YSc2InC (P4/mmm)

YSc2InC was derived from YSc2InN (P4/mmm) by replacing N by C.

We optimised the atoms and lattice with plane-wave r2SCAN in VASP, keeping the symmetry. We then ran RPA@r2SCAN (VASP) on the result. For comparison we relaxed it with PBEsol (VASP) and the machine-learned potential SevenNet-0.

Computing times, on virtual CPUs of a shared AMD EPYC server
Method | k-points | One run
r2SCAN (VASP) | 9×9×8 | not given
r2SCAN (GPAW) | 9×9×8 | 11 min on 8 CPUs
PBEsol (VASP) | 9×9×8 | not given
mBEEF (VASP) | 9×9×8 | not given
HSE06 (VASP) | 8×8×6 | not given
RPA@r2SCAN (VASP) | n/a | not given
SevenNet-0 | n/a | under 1 s on 1 CPU
One run is the wall time to compute the 5-atom cell from scratch, at fixed geometry with those k-points, plus any analysis of its bands, orbitals and charges, which differs between methods. HSE06 (VASP) takes its exact exchange from every second k-point along each axis. The RPA's time for a cell covers about twenty starts of its program, on the primitive cell and several k-meshes, which count as one run.

The formation energy's elemental references include diamond-cubic C. The RPA's numerical error is about 5 meV per atom in a crystal with a clear gap and 15 in one without, or at times three times that, so it doesn't resolve smaller differences. The density of states is a broadened average over interpolated bands, and can be 20% or more from the value at the Fermi level itself.

The crystal is tetragonal (P4/mmm). Its primitive cell in JSON:
{"lattice_angstrom": [[0.0, 0.0, 4.5946], [-4.5946, 0.0, 0.0], [0.0, -4.8596, 0.0]], "species": ["C", "Sc", "Sc", "Y", "In"], "fractional": [[0.0, 0.0, 0.5], [0.0, 0.5, 0.5], [0.5, 0.0, 0.5], [0.0, 0.0, 0.0], [0.5, 0.5, 0.0]]}

Property | r2SCAN | PBEsol | RPA@r2SCAN | SevenNet-0
Formation energy (eV/atom) | −0.787 | −0.658 | −0.712 | −0.655
Volume per atom (Å³) | 20.52 | 19.90 | n/a | 20.63
Bulk modulus (GPa) | n/a | 97 | n/a | 87
Density of states at E_F (states/eV per atom) | 0.13 | 0.22 | n/a | n/a
Shear modulus (GPa) | n/a | 78 | n/a | 37
Debye temperature from elasticity (K) | n/a | 474 | n/a | 334

It has no band gap in r2SCAN, and the states at the Fermi level are mainly Sc d. It has none in HSE06 either.

At 0 K, PBEsol finds no imaginary vibration at the zone centre, though SevenNet-0 finds it unstable, with imaginary vibration in a supercell of 40 atoms (down to 27i cm⁻¹).